Relaxed structures: YOs2

Biaxial strain was applied to YOs2 in the (0001) plane. Positive strain is tensile. The atoms and the rest of the lattice relaxed, so that the only stress is the imposed one.

YOs2 (P63/mmc), relaxed in optB88-vdW (CP2K):
{"group": "P6_3/mmc", "cell": {"a": 5.297, "c": 8.896}, "sites": [["Os", "2a", 0, 0, 0], ["Os", "6h", 0.1713, 0.3427, 0.75], ["Y", "4f", "1/3", "2/3", 0.0657]]}

YOs2 (P63/mmc), +1.2% biaxial strain in the (0001) plane, relaxed in r2SCAN (VASP):
{"group": "P6_3/mmc", "cell": {"a": 5.335, "c": 8.773}, "sites": [["Os", "2a", 0, 0, 0], ["Os", "6h", 0.1724, 0.3448, 0.75], ["Y", "4f", "1/3", "2/3", 0.066]]}

YOs2 (P63/mmc), +1.2% biaxial strain in the (0001) plane, relaxed in PBEsol (VASP):
{"group": "P6_3/mmc", "cell": {"a": 5.315, "c": 8.664}, "sites": [["Os", "2a", 0, 0, 0], ["Os", "6h", 0.1724, 0.3447, 0.75], ["Y", "4f", "1/3", "2/3", 0.0658]]}

YOs2 (P63/mmc), +2.4% biaxial strain in the (0001) plane, relaxed in r2SCAN (VASP):
{"group": "P6_3/mmc", "cell": {"a": 5.398, "c": 8.621}, "sites": [["Os", "2a", 0, 0, 0], ["Os", "6h", 0.1736, 0.3471, 0.75], ["Y", "4f", "1/3", "2/3", 0.0664]]}

YOs2 (P63/mmc), +2.4% biaxial strain in the (0001) plane, relaxed in PBEsol (VASP):
{"group": "P6_3/mmc", "cell": {"a": 5.378, "c": 8.526}, "sites": [["Os", "2a", 0, 0, 0], ["Os", "6h", 0.1734, 0.3468, 0.75], ["Y", "4f", "1/3", "2/3", 0.0662]]}

YOs2 (P63/mmc), +3.6% biaxial strain in the (0001) plane, relaxed in r2SCAN (VASP):
{"group": "P6_3/mmc", "cell": {"a": 5.462, "c": 8.514}, "sites": [["Os", "2a", 0, 0, 0], ["Os", "6h", 0.174, 0.348, 0.75], ["Y", "4f", "1/3", "2/3", 0.0661]]}

YOs2 (P63/mmc), +3.6% biaxial strain in the (0001) plane, relaxed in PBEsol (VASP):
{"group": "P6_3/mmc", "cell": {"a": 5.442, "c": 8.427}, "sites": [["Os", "2a", 0, 0, 0], ["Os", "6h", 0.1738, 0.3476, 0.75], ["Y", "4f", "1/3", "2/3", 0.0659]]}

YOs2 (P63/mmc), +3.6% biaxial strain in the (0001) plane, relaxed in optB88-vdW (CP2K):
{"group": "P6_3/mmc", "cell": {"a": 5.488, "c": 8.507}, "sites": [["Os", "2a", 0, 0, 0], ["Os", "6h", 0.174, 0.3481, 0.75], ["Y", "4f", "1/3", "2/3", 0.0657]]}

YOs2 (P63/mmc), +3.6% biaxial strain in the (0001) plane, other dimensions held, relaxed in r2SCAN (VASP):
{"group": "P6_3/mmc", "cell": {"a": 5.462, "c": 8.916}, "sites": [["Os", "2a", 0, 0, 0], ["Os", "6h", 0.1734, 0.3468, 0.75], ["Y", "4f", "1/3", "2/3", 0.0663]]}

YOs2 (P63/mmc), +3.6% biaxial strain in the (0001) plane, other dimensions held, relaxed in PBEsol (VASP):
{"group": "P6_3/mmc", "cell": {"a": 5.442, "c": 8.803}, "sites": [["Os", "2a", 0, 0, 0], ["Os", "6h", 0.1732, 0.3464, 0.75], ["Y", "4f", "1/3", "2/3", 0.066]]}
